Relaxed structures: SnO

In a sheet of SnO, a fraction x of the Sn atoms was replaced by Ni. Every composition used one cell of 8 atoms with 4 of these sites, and the atoms and the in-plane lattice relaxed.

A sheet of NiSn3O4, relaxed in PBE (VASP):
8
Lattice="-3.7807 3.7807 0 -3.7807 -3.7807 0 0 0 15.3364" pbc="T T F"
Sn -1.89 0 6.3
Ni -5.671 0 7.353
O -5.671 -1.872 7.539
O -7.543 0 7.539
O -3.799 0 7.539
O -5.671 1.872 7.539
Sn -3.781 -1.89 8.768
Sn -3.781 1.89 8.768

A sheet of NiSnO2, relaxed in PBE (VASP):
8
Lattice="-3.7199 3.7199 0 -3.7518 -3.7518 0 0 0 15.2988" pbc="T T F"
Sn -1.868 -0.008 6.349
Ni -5.604 -0.024 7.448
O -3.746 -3.746 7.649
O -5.606 -1.886 7.649
O -1.882 -1.882 7.649
O -3.742 -0.022 7.649
Ni -3.744 -1.884 7.851
Sn -3.728 1.852 8.95

A sheet of Ni3SnO4, relaxed in PBE (VASP):
8
Lattice="-3.7098 3.7098 0 -3.7098 -3.7098 0 0 0 15.2612" pbc="T T F"
Ni -5.565 0 7.128
Ni -1.855 0 7.128
O -3.71 -3.705 7.545
O -5.56 -1.855 7.545
O -1.859 -1.855 7.545
O -3.71 -0.004 7.545
Ni -3.71 -1.855 7.759
Sn -3.71 1.855 8.851
